Computed properties of MoNi2Ga (P4/mmm)

This crystal was built from MoNi2Al (P4/mmm) by replacing Al by Ga.

Structure relaxed by r2SCAN in our DFT code. Relaxed separately: the hybrid HSE06 (our DFT code).

Computing times, on virtual CPUs of a shared AMD EPYC server
Method | k-points | One run
r2SCAN (our DFT code) | 13×13×5 | 27 s on 1 CPU
r2SCAN+SOC (our DFT code) | 13×13×5 | 38 s on 1 CPU
HSE06 (our DFT code) | 11×11×4 | 43 s on 2 CPUs
One run is the wall time to compute the 4-atom cell from scratch, at fixed geometry with those k-points, plus any analysis of its bands, orbitals and charges, which differs between methods.

The properties listed below are for a state with no moment on Ni. The plasma energy is the unscreened one, from the bands' slopes on the Fermi surface, which was sampled on a fine grid of its own, and not on the k-mesh. It is not the plasmon's energy, which is shifted by transitions between bands. Among metals that have been measured, Drude fits to optical data mostly come within 10% of such values for simple and noble metals. They are up to about 40% lower for transition metals and their compounds, and lower still for strongly correlated ones. The mean over directions is a root mean square. The resistivity is only the part that phonons cause in a perfect, ordered crystal, by the Boltzmann equation with harmonic phonons and no thermal expansion. In tests, half of 74 compounds measured 1.1 to 2 times r2SCAN's value, or 1.2 to 2.1 times PBEsol's, in part from their defects. A quarter measured more, carbides often several times as much, and a few about a third less than was computed. The mean over directions is the inverse of the mean conductivity, and is near a polycrystal's value. HSE06 tends to make a metal's bands too wide and its moments too large, so a GGA is often nearer to measurement.

data_MoNi2Ga
_symmetry_space_group_name_H-M 'P4/mmm'
_symmetry_Int_Tables_number 123
_cell_length_a 2.673
_cell_length_b 2.673
_cell_length_c 6.923
_cell_angle_alpha 90
_cell_angle_beta 90
_cell_angle_gamma 90
loop_
_atom_site_label
_atom_site_fract_x
_atom_site_fract_y
_atom_site_fract_z
Ga1 0.5 0.5 0.5
Ni1 0 0 0.2681
Mo1 0.5 0.5 0

Property | r2SCAN | HSE06
Formation energy (eV/atom) | −0.167 | −0.140
Volume per atom (Å³) | 12.37 | 12.29
Resistivity from phonons at 300 K (mean over directions), in μΩ cm | 19.1 | n/a
Drude plasma energy (mean over directions), in eV | 5.81 | n/a

It has no band gap in r2SCAN, and the states at the Fermi level are mainly Ni d and Mo d. It has none in HSE06 either. Local-orbital BLYP in the program SIESTA disagrees on the volume per atom, giving 13.33 Å³.

At 0 K, r2SCAN finds no imaginary vibration in a supercell of 200 atoms.